Computed properties of InAl4As3P2 (Imm2)

InAl4As3P2 was derived from InAl4As3Sb2 (Imm2; itself made from AlAs by substitution) by replacing Sb by P.

Structure relaxed by r2SCAN in the program VASP. Also run on that structure: the hybrid HSE06 (VASP). Relaxed separately: PBEsol (VASP).

Computing times, on virtual CPUs of a shared Intel Xeon server
Method | k-points | One run
r2SCAN (VASP) | 6×6×6 | 7 min on 1 CPU
PBEsol (VASP) | 6×6×6 | 3.8 min on 1 CPU
LAK (VASP) | 6×6×6 | 11 min on 1 CPU
TASK (VASP) | 6×6×6 | 38 min on 1 CPU
HSE06 (VASP) | 4×4×4 | 4.2 min on 16 CPUs
One run is the wall time to compute the 10-atom cell from scratch, at fixed geometry with those k-points, plus any analysis of its bands, orbitals and charges, which differs between methods. Semilocal runs correct the energies, forces and stresses of HSE06 (VASP) for a coarse k-mesh, and a single run's time leaves them out.

The formation energy's elemental references include orthorhombic P. The thermal expansion is from quasi-harmonic theory to first order, for the perfect crystal. Against 74 measured crystals, r2SCAN's mean coefficient was typically 10% off, and one time in ten 30% or more. PBEsol's was no worse, at 9% and 21%. The phonons were computed in supercells, with k-meshes of their own. The learned potential's expansion is only a rough guide: typically 10% off PBEsol's, and at times a third or more. The HSE06 k-mesh is coarse, which can put its gap about 0.05 eV off.

data_InAl4As3P2
_symmetry_space_group_name_H-M 'Imm2'
_symmetry_Int_Tables_number 44
_cell_length_a 4.012
_cell_length_b 4.012
_cell_length_c 28.403
_cell_angle_alpha 90
_cell_angle_beta 90
_cell_angle_gamma 90
loop_
_atom_site_label
_atom_site_fract_x
_atom_site_fract_y
_atom_site_fract_z
Al1 0 0 0.9943
Al2 0 0 0.5942
Al3 0 0 0.8086
Al4 0 0 0.4015
As1 0 0.5 0.0442
As2 0.5 0 0.1433
As3 0 0.5 0.2595
In1 0 0 0.2015
P1 0.5 0 0.3551
P2 0 0.5 0.4479

Property | Method and value
Band gap (eV) | r2SCAN gives 1.56, HSE06 gives 1.91, PBEsol gives 1.12
Formation energy (eV/atom) | r2SCAN gives −0.606, PBEsol gives −0.420
Volume per atom (Å³) | r2SCAN gives 22.86, PBEsol gives 22.83
Mean linear thermal expansion coefficient at 300 K (10⁻⁶/K) | r2SCAN gives 3.59, PBEsol gives 2.88

In r2SCAN the gap is nearly direct; the valence edge is mainly As p.

At 0 K, r2SCAN finds no imaginary vibration at the zone centre.